Relaxed structures: SeOF2

In SeOF2, every F atom was replaced by H or Cl. Each began in the structure of SeOF2, and the atoms and the lattice relaxed within its symmetry.

SeOF2 (P21/m), relaxed in rev-vdW-DF2 (VASP) (doubtful: two programs disagree under rev-vdW-DF2):
{"group": "P2_1/m", "cell": {"a": 4.054, "b": 7.248, "c": 4.558, "beta": 109.1}, "sites": [["F", "4f", 0.3223, 0.5738, 0.1874], ["O", "2e", 0.0533, 0.75, 0.5675], ["Se", "2e", 0.0119, 0.75, 0.2045]]}

SeOF2 (P21/m), relaxed in r2SCAN+D3(BJ) (VASP) (doubtful: two programs disagree under rev-vdW-DF2):
{"group": "P2_1/m", "cell": {"a": 4.016, "b": 7.181, "c": 4.509, "beta": 109.94}, "sites": [["F", "4f", 0.322, 0.5758, 0.1897], ["O", "2e", 0.0635, 0.75, 0.5717], ["Se", "2e", 0.0146, 0.75, 0.2062]]}

SeOF2 (P21/m), relaxed in LDA (Quantum ESPRESSO):
{"group": "P2_1/m", "cell": {"a": 3.935, "b": 7.069, "c": 4.295, "beta": 108.79}, "sites": [["F", "4f", 0.3162, 0.574, 0.1734], ["O", "2e", 0.0277, 0.75, 0.5583], ["Se", "2e", 0.0072, 0.25, 0.8214]]}
